Relaxed structures from a DFT study of interstitial Na in C (Fd-3m)

They can include metastable forms, forms that only their symmetry keeps from distorting, and reference structures, such as a clean host or a free molecule. Many lattices were held, and may come from another functional.

A supercell with the defect (64 C and 1 Na atoms, charge +1), relaxed in r2SCAN:
65
Lattice="0 0 7.1222 0 -7.1222 0 7.1222 0 0" pbc="T T T"
C 3.992 -3.101 0.448
C 2.24 -1.35 0.448
C 3.979 -6.686 0.454
C 2.253 -4.888 0.454
C 0.454 -3.088 0.454
C 5.778 -1.363 0.454
C 0.551 -6.783 0.551
C 5.681 -4.791 0.551
C 1.334 -4.008 1.334
C 3.116 -2.226 1.334
C 4.898 -0.443 1.334
C 3.116 -5.787 1.35
C 4.851 -3.961 1.381
C 6.677 -2.226 1.35
C 1.381 -0.491 1.381
C 6.677 -5.787 1.459
C 2.24 -6.68 2.24
C 3.992 -4.893 2.24
C 2.225 -3.117 2.225
C 5.784 -3.101 2.24
C 0.448 -1.35 2.24
C 4.007 -1.335 2.225
C 5.778 -6.686 2.253
C 0.454 -4.888 2.253
C 1.35 -5.787 3.116
C 4.882 -5.787 3.116
C 3.116 -4.007 3.116
C 6.677 -3.991 3.116
C 1.334 -2.226 3.116
C 4.898 -2.226 3.116
C 6.677 -0.46 3.116
C 3.116 -0.444 3.116
C 0.454 -6.686 3.979
C 3.992 -6.68 3.992
C 2.24 -4.893 3.992
C 5.778 -4.888 3.979
C 0.448 -3.101 3.992
C 4.007 -3.117 4.007
C 2.225 -1.335 4.007
C 5.784 -1.35 3.992
C 6.677 -5.787 4.773
C 3.116 -5.787 4.882
C 1.381 -3.961 4.851
C 4.898 -4.008 4.898
C 3.116 -2.226 4.897
C 6.677 -2.226 4.882
C 4.851 -0.491 4.851
C 1.334 -0.443 4.898
C 5.682 -6.782 5.681
C 0.551 -4.791 5.681
C 2.253 -6.686 5.778
C 3.979 -4.888 5.778
C 2.24 -3.101 5.784
C 5.778 -3.088 5.778
C 0.454 -1.363 5.778
C 3.992 -1.35 5.784
C 1.459 -5.787 6.677
C 4.773 -5.787 6.677
Na 6.678 -5.787 6.677
C 3.116 -3.991 6.677
C 6.677 -3.882 6.677
C 1.35 -2.226 6.677
C 4.882 -2.226 6.677
C 6.677 -0.569 6.677
C 3.116 -0.46 6.677

A supercell with the defect (216 C and 1 Na atoms, charge +1), relaxed in r2SCAN:
217
Lattice="0 0 10.6834 0 -10.6834 0 10.6834 0 0" pbc="T T T"
C 4.015 -10.242 0.449
C 5.779 -8.454 0.449
C 4.013 -6.669 0.446
C 2.234 -4.891 0.446
C 5.781 -4.891 0.447
C 9.344 -4.889 0.449
C 0.449 -3.124 0.449
C 4.012 -3.122 0.447
C 7.56 -3.122 0.446
C 5.781 -1.344 0.446
C 7.529 -10.248 0.455
C 2.264 -8.448 0.455
C 7.543 -6.653 0.451
C 0.455 -6.639 0.455
C 2.25 -1.36 0.451
C 9.339 -1.374 0.455
C 0.555 -10.348 0.554
C 9.238 -8.348 0.555
C 3.134 -9.35 1.349
C 6.659 -9.346 1.349
C 1.337 -7.566 1.337
C 4.895 -7.563 1.34
C 3.118 -5.785 1.336
C 6.664 -5.774 1.339
C 10.237 -5.768 1.349
C 1.339 -4.008 1.339
C 4.897 -4.006 1.337
C 8.454 -4.005 1.34
C 3.129 -2.239 1.339
C 6.675 -2.228 1.336
C 10.24 -2.244 1.348
C 4.898 -0.449 1.339
C 8.457 -0.446 1.337
C 8.404 -7.514 1.389
C 1.389 -0.498 1.389
C 10.238 -9.348 1.468
C 2.25 -10.244 2.25
C 5.781 -10.239 2.234
C 4.013 -8.457 2.234
C 7.543 -8.452 2.25
C 2.227 -6.676 2.227
C 5.782 -6.673 2.23
C 9.342 -6.653 2.25
C 0.446 -4.89 2.234
C 4.007 -4.896 2.228
C 7.563 -4.891 2.23
C 2.23 -3.121 2.23
C 5.786 -3.117 2.228
C 9.347 -3.122 2.234
C 0.451 -1.36 2.25
C 4.012 -1.34 2.23
C 7.566 -1.337 2.227
C 9.338 -10.248 2.264
C 0.455 -8.448 2.264
C 1.348 -9.349 3.134
C 4.897 -9.348 3.123
C 8.445 -9.346 3.135
C 3.118 -7.567 3.118
C 6.664 -7.564 3.129
C 10.237 -7.554 3.135
C 1.336 -5.785 3.118
C 4.895 -5.785 3.118
C 8.454 -5.774 3.129
C 3.118 -4.008 3.118
C 6.675 -4.004 3.118
C 10.238 -4.006 3.123
C 1.339 -2.239 3.129
C 4.898 -2.228 3.118
C 8.457 -2.228 3.118
C 10.24 -0.458 3.134
C 3.129 -0.449 3.129
C 6.675 -0.446 3.118
C 0.449 -10.242 4.014
C 4.012 -10.24 4.012
C 7.56 -10.239 4.012
C 2.234 -8.457 4.012
C 5.781 -8.456 4.012
C 9.344 -8.454 4.014
C 0.446 -6.669 4.012
C 4.007 -6.675 4.007
C 7.563 -6.673 4.012
C 2.228 -4.896 4.007
C 5.786 -4.896 4.007
C 9.346 -4.891 4.012
C 0.447 -3.122 4.012
C 4.008 -3.117 4.007
C 7.565 -3.117 4.007
C 2.23 -1.34 4.011
C 5.787 -1.338 4.007
C 9.347 -1.344 4.012
C 3.123 -9.348 4.897
C 6.67 -9.348 4.897
C 10.238 -9.348 4.897
C 1.339 -7.563 4.895
C 4.897 -7.566 4.897
C 8.454 -7.563 4.898
C 3.118 -5.785 4.895
C 6.675 -5.785 4.899
C 10.238 -5.78 4.897
C 1.337 -4.006 4.897
C 4.897 -4.006 4.897
C 8.456 -4.006 4.897
C 3.118 -2.228 4.899
C 6.675 -2.228 4.895
C 10.238 -2.233 4.897
C 1.339 -0.449 4.898
C 4.897 -0.447 4.897
C 8.454 -0.449 4.895
C 2.234 -10.239 5.78
C 5.782 -10.24 5.781
C 9.344 -10.242 5.779
C 0.449 -8.454 5.779
C 4.012 -8.456 5.781
C 7.56 -8.457 5.781
C 2.23 -6.673 5.781
C 5.786 -6.675 5.786
C 9.347 -6.669 5.781
C 0.447 -4.891 5.781
C 4.008 -4.896 5.786
C 7.565 -4.896 5.786
C 2.228 -3.117 5.786
C 5.786 -3.117 5.786
C 9.346 -3.122 5.781
C 0.446 -1.344 5.78
C 4.007 -1.338 5.786
C 7.563 -1.34 5.781
C 1.349 -9.347 6.659
C 4.897 -9.348 6.67
C 8.445 -9.35 6.659
C 3.129 -7.564 6.664
C 6.675 -7.567 6.675
C 10.24 -7.554 6.659
C 1.339 -5.774 6.664
C 4.898 -5.785 6.675
C 8.457 -5.785 6.675
C 3.118 -4.004 6.675
C 6.675 -4.008 6.675
C 10.238 -4.006 6.67
C 1.336 -2.228 6.675
C 4.895 -2.228 6.675
C 8.454 -2.239 6.664
C 10.237 -0.458 6.659
C 3.118 -0.446 6.675
C 6.664 -0.449 6.664
C 0.455 -10.248 7.529
C 7.544 -10.244 7.543
C 2.25 -8.452 7.543
C 9.339 -8.448 7.529
C 0.451 -6.653 7.543
C 9.342 -1.36 7.543
C 4.013 -10.239 7.559
C 5.781 -8.457 7.559
C 4.012 -6.673 7.563
C 7.566 -6.676 7.566
C 2.23 -4.892 7.563
C 5.787 -4.896 7.565
C 9.347 -4.891 7.559
C 0.446 -3.122 7.559
C 4.007 -3.117 7.565
C 7.563 -3.121 7.563
C 2.228 -1.337 7.566
C 5.782 -1.34 7.563
C 10.239 -9.348 8.326
C 3.135 -9.347 8.445
C 6.659 -9.349 8.445
C 1.388 -7.514 8.405
C 10.24 -5.769 8.445
C 10.237 -2.244 8.445
C 8.405 -0.498 8.405
C 4.898 -7.563 8.454
C 8.457 -7.566 8.457
C 3.129 -5.774 8.454
C 6.675 -5.785 8.457
C 1.339 -4.005 8.454
C 4.897 -4.006 8.456
C 8.454 -4.008 8.454
C 3.118 -2.228 8.457
C 6.664 -2.239 8.454
C 1.337 -0.447 8.456
C 4.895 -0.449 8.454
C 9.239 -10.348 9.238
C 0.555 -8.349 9.238
C 2.264 -10.248 9.338
C 5.779 -10.242 9.344
C 4.015 -8.454 9.344
C 7.529 -8.448 9.338
C 2.25 -6.653 9.342
C 5.781 -6.669 9.347
C 9.338 -6.639 9.338
C 0.449 -4.889 9.344
C 4.012 -4.891 9.346
C 7.56 -4.89 9.347
C 2.234 -3.122 9.347
C 5.782 -3.122 9.346
C 9.344 -3.124 9.344
C 0.455 -1.374 9.338
C 7.544 -1.36 9.342
C 4.013 -1.344 9.347
C 1.467 -9.348 10.238
C 4.897 -9.348 10.238
C 8.326 -9.348 10.239
Na 10.238 -9.348 10.239
C 3.134 -7.554 10.237
C 6.659 -7.554 10.24
C 10.238 -7.436 10.239
C 1.348 -5.769 10.237
C 4.897 -5.78 10.238
C 8.445 -5.768 10.24
C 3.123 -4.006 10.238
C 6.67 -4.006 10.238
C 10.238 -4.006 10.238
C 1.349 -2.244 10.24
C 4.897 -2.233 10.238
C 8.445 -2.244 10.237
C 10.239 -0.577 10.238
C 3.135 -0.458 10.24
C 6.659 -0.458 10.237

A supercell with the defect (64 C and 1 Na atoms, charge +1), relaxed in HSE06 with r2SCAN's correction to the forces for the k-mesh:
65
Lattice="0 0 7.0868 0 -7.0868 0 7.0868 0 0" pbc="T T T"
C 3.973 -3.088 0.445
C 2.23 -1.344 0.445
C 0.548 -6.749 0.546
C 3.96 -6.655 0.452
C 2.244 -4.864 0.452
C 5.656 -4.77 0.546
C 0.454 -3.074 0.452
C 5.75 -1.358 0.452
C 3.1 -5.758 1.344
C 1.327 -3.987 1.328
C 3.1 -2.214 1.329
C 6.643 -2.214 1.344
C 4.873 -0.441 1.328
C 4.825 -3.939 1.376
C 1.375 -0.489 1.376
C 6.643 -5.758 1.451
C 5.75 -6.655 2.242
C 2.23 -6.648 2.228
C 0.454 -4.864 2.242
C 3.973 -4.87 2.228
C 2.216 -3.102 2.214
C 5.756 -3.088 2.228
C 0.447 -1.344 2.228
C 3.988 -1.33 2.214
C 1.343 -5.758 3.101
C 4.857 -5.758 3.101
C 3.1 -3.987 3.101
C 6.643 -3.971 3.101
C 1.328 -2.214 3.101
C 4.872 -2.214 3.101
C 6.643 -0.457 3.101
C 3.1 -0.442 3.101
C 0.454 -6.655 3.958
C 3.973 -6.648 3.971
C 2.23 -4.87 3.971
C 5.75 -4.864 3.958
C 0.447 -3.087 3.971
C 3.988 -3.102 3.986
C 2.216 -1.33 3.986
C 5.756 -1.344 3.971
C 6.643 -5.757 4.752
C 1.375 -3.939 4.827
C 4.825 -0.489 4.826
C 3.1 -5.758 4.858
C 4.873 -3.987 4.874
C 3.1 -2.214 4.874
C 6.643 -2.214 4.858
C 1.327 -0.441 4.875
C 2.244 -6.655 5.748
C 5.656 -6.749 5.654
C 3.96 -4.864 5.748
C 0.548 -4.77 5.654
C 5.75 -3.074 5.748
C 0.454 -1.358 5.748
C 2.23 -3.087 5.754
C 3.973 -1.344 5.754
C 1.449 -5.757 6.645
C 4.751 -5.758 6.645
Na 6.644 -5.759 6.644
C 3.1 -3.971 6.645
C 6.643 -3.865 6.645
C 1.343 -2.214 6.645
C 4.857 -2.214 6.645
C 6.643 -0.563 6.645
C 3.1 -0.457 6.645

A supercell with the defect (64 C and 1 Na atoms, charge +1), relaxed in PBEsol with r2SCAN's correction to the forces for the k-mesh:
65
Lattice="0 0 7.1099 0 -7.1099 0 7.1099 0 0" pbc="T T T"
C 3.986 -3.097 0.447
C 2.238 -1.349 0.447
C 0.551 -6.773 0.549
C 3.973 -6.677 0.454
C 2.251 -4.88 0.453
C 5.672 -4.784 0.549
C 0.456 -3.084 0.454
C 5.768 -1.362 0.453
C 3.11 -5.776 1.349
C 1.331 -4 1.333
C 3.11 -2.221 1.334
C 6.665 -2.221 1.349
C 4.889 -0.443 1.333
C 4.84 -3.951 1.382
C 1.38 -0.491 1.381
C 6.665 -5.776 1.457
C 2.238 -6.67 2.236
C 5.768 -6.677 2.249
C 0.456 -4.879 2.249
C 3.986 -4.886 2.236
C 2.223 -3.112 2.221
C 5.775 -3.097 2.236
C 0.449 -1.349 2.236
C 4.001 -1.334 2.221
C 1.348 -5.776 3.112
C 4.873 -5.776 3.112
C 3.11 -3.999 3.112
C 6.665 -3.984 3.112
C 1.332 -2.221 3.112
C 4.888 -2.221 3.112
C 6.665 -0.459 3.112
C 3.11 -0.444 3.112
C 0.455 -6.677 3.971
C 3.986 -6.67 3.984
C 2.238 -4.886 3.984
C 5.768 -4.88 3.971
C 0.449 -3.097 3.984
C 4.001 -3.112 3.999
C 2.223 -1.334 3.999
C 5.775 -1.349 3.984
C 6.665 -5.776 4.766
C 1.38 -3.952 4.842
C 4.84 -0.491 4.842
C 3.11 -5.776 4.874
C 4.889 -4 4.89
C 3.11 -2.221 4.889
C 6.665 -2.221 4.874
C 1.331 -0.443 4.89
C 5.673 -6.773 5.67
C 0.551 -4.784 5.67
C 2.251 -6.677 5.766
C 3.973 -4.879 5.766
C 2.238 -3.097 5.773
C 5.768 -3.084 5.766
C 0.455 -1.362 5.766
C 3.986 -1.349 5.773
C 1.456 -5.776 6.667
C 4.764 -5.776 6.667
Na 6.666 -5.777 6.666
C 3.11 -3.984 6.667
C 6.665 -3.876 6.667
C 1.348 -2.221 6.667
C 4.872 -2.221 6.667
C 6.665 -0.567 6.666
C 3.11 -0.459 6.667
